Relaxed structures: RuAl

Biaxial strain was applied to RuAl in the (110) plane. Positive strain is tensile. The atoms and the rest of the lattice relaxed, so that the only stress is the imposed one.

RuAl (Pm-3m), relaxed in HISS+SOC (our DFT code):
{"group": "Pm-3m", "cell": {"a": 2.963}, "sites": [["Al", "1b", 0.5, 0.5, 0.5], ["Ru", "1a", 0, 0, 0]]}

RuAl (Pm-3m), -1.6% biaxial strain in the (110) plane, relaxed in r2SCAN (our DFT code):
{"group": "Cmmm", "cell": {"a": 4.15, "b": 4.266, "c": 2.934}, "sites": [["Al", "2c", 0, 0.5, 0.5], ["Ru", "2a", 0, 0, 0]]}

RuAl (Pm-3m), -1.6% biaxial strain in the (110) plane, relaxed in PBEsol (Quantum ESPRESSO):
{"group": "Cmmm", "cell": {"a": 4.141, "b": 4.256, "c": 2.928}, "sites": [["Al", "2c", 0, 0.5, 0.5], ["Ru", "2a", 0, 0, 0]]}

RuAl (Pm-3m), -1.6% biaxial strain in the (110) plane, relaxed in LDA (VASP):
{"group": "Cmmm", "cell": {"a": 4.12, "b": 4.236, "c": 2.913}, "sites": [["Al", "2c", 0, 0.5, 0.5], ["Ru", "2a", 0, 0, 0]]}

RuAl (Pm-3m), -1.6% biaxial strain in the (110) plane, relaxed in LAK (VASP):
{"group": "Cmmm", "cell": {"a": 4.18, "b": 4.297, "c": 2.956}, "sites": [["Al", "2c", 0, 0.5, 0.5], ["Ru", "2a", 0, 0, 0]]}

RuAl (Pm-3m), -1.6% biaxial strain in the (110) plane, relaxed in HSE06 (our DFT code):
{"group": "Cmmm", "cell": {"a": 4.136, "b": 4.252, "c": 2.925}, "sites": [["Al", "2c", 0, 0.5, 0.5], ["Ru", "2a", 0, 0, 0]]}

RuAl (Pm-3m), -1.6% biaxial strain in the (110) plane, relaxed in HISS+SOC (our DFT code):
{"group": "Cmmm", "cell": {"a": 4.123, "b": 4.239, "c": 2.916}, "sites": [["Al", "2c", 0, 0.5, 0.5], ["Ru", "2a", 0, 0, 0]]}

RuAl (Pm-3m), -0.8% biaxial strain in the (110) plane, relaxed in r2SCAN (our DFT code):
{"group": "Cmmm", "cell": {"a": 4.184, "b": 4.241, "c": 2.958}, "sites": [["Al", "2c", 0, 0.5, 0.5], ["Ru", "2a", 0, 0, 0]]}

RuAl (Pm-3m), -0.8% biaxial strain in the (110) plane, relaxed in PBEsol (Quantum ESPRESSO):
{"group": "Cmmm", "cell": {"a": 4.174, "b": 4.231, "c": 2.952}, "sites": [["Al", "2c", 0, 0.5, 0.5], ["Ru", "2a", 0, 0, 0]]}

RuAl (Pm-3m), -0.8% biaxial strain in the (110) plane, relaxed in LDA (VASP):
{"group": "Cmmm", "cell": {"a": 4.153, "b": 4.211, "c": 2.937}, "sites": [["Al", "2c", 0, 0.5, 0.5], ["Ru", "2a", 0, 0, 0]]}

RuAl (Pm-3m), -0.8% biaxial strain in the (110) plane, relaxed in LAK (VASP):
{"group": "Cmmm", "cell": {"a": 4.214, "b": 4.273, "c": 2.98}, "sites": [["Al", "2c", 0, 0.5, 0.5], ["Ru", "2a", 0, 0, 0]]}

RuAl (Pm-3m), -0.8% biaxial strain in the (110) plane, relaxed in HSE06 (our DFT code):
{"group": "Cmmm", "cell": {"a": 4.17, "b": 4.227, "c": 2.949}, "sites": [["Al", "2c", 0, 0.5, 0.5], ["Ru", "2a", 0, 0, 0]]}

RuAl (Pm-3m), -0.8% biaxial strain in the (110) plane, relaxed in HISS+SOC (our DFT code):
{"group": "Cmmm", "cell": {"a": 4.157, "b": 4.215, "c": 2.939}, "sites": [["Al", "2c", 0, 0.5, 0.5], ["Ru", "2a", 0, 0, 0]]}

RuAl (Pm-3m), +0.8% biaxial strain in the (110) plane, relaxed in r2SCAN (our DFT code):
{"group": "Cmmm", "cell": {"a": 4.194, "b": 4.251, "c": 3.006}, "sites": [["Al", "2c", 0, 0.5, 0.5], ["Ru", "2a", 0, 0, 0]]}

RuAl (Pm-3m), +0.8% biaxial strain in the (110) plane, relaxed in PBEsol (Quantum ESPRESSO):
{"group": "Cmmm", "cell": {"a": 4.185, "b": 4.242, "c": 2.999}, "sites": [["Al", "2c", 0, 0.5, 0.5], ["Ru", "2a", 0, 0, 0]]}

RuAl (Pm-3m), +0.8% biaxial strain in the (110) plane, relaxed in LDA (VASP):
{"group": "Cmmm", "cell": {"a": 4.163, "b": 4.22, "c": 2.984}, "sites": [["Al", "2c", 0, 0.5, 0.5], ["Ru", "2a", 0, 0, 0]]}

RuAl (Pm-3m), +0.8% biaxial strain in the (110) plane, relaxed in LAK (VASP):
{"group": "Cmmm", "cell": {"a": 4.225, "b": 4.282, "c": 3.028}, "sites": [["Al", "2c", 0, 0.5, 0.5], ["Ru", "2a", 0, 0, 0]]}

RuAl (Pm-3m), +0.8% biaxial strain in the (110) plane, relaxed in HSE06 (our DFT code):
{"group": "Cmmm", "cell": {"a": 4.181, "b": 4.237, "c": 2.996}, "sites": [["Al", "2c", 0, 0.5, 0.5], ["Ru", "2a", 0, 0, 0]]}

RuAl (Pm-3m), +0.8% biaxial strain in the (110) plane, relaxed in HISS+SOC (our DFT code):
{"group": "Cmmm", "cell": {"a": 4.166, "b": 4.224, "c": 2.987}, "sites": [["Al", "2c", 0, 0.5, 0.5], ["Ru", "2a", 0, 0, 0]]}

RuAl (Pm-3m), +1.6% biaxial strain in the (110) plane, relaxed in r2SCAN (our DFT code):
{"group": "Cmmm", "cell": {"a": 4.172, "b": 4.285, "c": 3.03}, "sites": [["Al", "2c", 0, 0.5, 0.5], ["Ru", "2a", 0, 0, 0]]}

RuAl (Pm-3m), +1.6% biaxial strain in the (110) plane, relaxed in PBEsol (Quantum ESPRESSO):
{"group": "Cmmm", "cell": {"a": 4.163, "b": 4.275, "c": 3.023}, "sites": [["Al", "2c", 0, 0.5, 0.5], ["Ru", "2a", 0, 0, 0]]}

RuAl (Pm-3m), +1.6% biaxial strain in the (110) plane, relaxed in LDA (VASP):
{"group": "Cmmm", "cell": {"a": 4.14, "b": 4.254, "c": 3.008}, "sites": [["Al", "2c", 0, 0.5, 0.5], ["Ru", "2a", 0, 0, 0]]}

RuAl (Pm-3m), +1.6% biaxial strain in the (110) plane, relaxed in LAK (VASP):
{"group": "Cmmm", "cell": {"a": 4.203, "b": 4.316, "c": 3.052}, "sites": [["Al", "2c", 0, 0.5, 0.5], ["Ru", "2a", 0, 0, 0]]}

RuAl (Pm-3m), +1.6% biaxial strain in the (110) plane, relaxed in HSE06 (our DFT code):
{"group": "Cmmm", "cell": {"a": 4.159, "b": 4.271, "c": 3.02}, "sites": [["Al", "2c", 0, 0.5, 0.5], ["Ru", "2a", 0, 0, 0]]}

RuAl (Pm-3m), +1.6% biaxial strain in the (110) plane, relaxed in HISS+SOC (our DFT code):
{"group": "Cmmm", "cell": {"a": 4.142, "b": 4.257, "c": 3.01}, "sites": [["Al", "2c", 0, 0.5, 0.5], ["Ru", "2a", 0, 0, 0]]}

RuAl (Pm-3m), +1.6% biaxial strain in the (110) plane, other dimensions held, relaxed in r2SCAN (our DFT code):
{"group": "Cmmm", "cell": {"a": 4.217, "b": 4.285, "c": 3.03}, "sites": [["Al", "2c", 0, 0.5, 0.5], ["Ru", "2a", 0, 0, 0]]}

RuAl (Pm-3m), +1.6% biaxial strain in the (110) plane, other dimensions held, relaxed in PBEsol (Quantum ESPRESSO):
{"group": "Cmmm", "cell": {"a": 4.208, "b": 4.275, "c": 3.023}, "sites": [["Al", "2c", 0, 0.5, 0.5], ["Ru", "2a", 0, 0, 0]]}

RuAl (Pm-3m), +1.6% biaxial strain in the (110) plane, other dimensions held, relaxed in LDA (VASP):
{"group": "Cmmm", "cell": {"a": 4.187, "b": 4.254, "c": 3.008}, "sites": [["Al", "2c", 0, 0.5, 0.5], ["Ru", "2a", 0, 0, 0]]}

RuAl (Pm-3m), +1.6% biaxial strain in the (110) plane, other dimensions held, relaxed in LAK (VASP):
{"group": "Cmmm", "cell": {"a": 4.248, "b": 4.316, "c": 3.052}, "sites": [["Al", "2c", 0, 0.5, 0.5], ["Ru", "2a", 0, 0, 0]]}

RuAl (Pm-3m), +1.6% biaxial strain in the (110) plane, other dimensions held, relaxed in HSE06 (our DFT code):
{"group": "Cmmm", "cell": {"a": 4.204, "b": 4.271, "c": 3.02}, "sites": [["Al", "2c", 0, 0.5, 0.5], ["Ru", "2a", 0, 0, 0]]}

RuAl (Pm-3m), +1.6% biaxial strain in the (110) plane, other dimensions held, relaxed in HISS+SOC (our DFT code):
{"group": "Cmmm", "cell": {"a": 4.19, "b": 4.257, "c": 3.01}, "sites": [["Al", "2c", 0, 0.5, 0.5], ["Ru", "2a", 0, 0, 0]]}
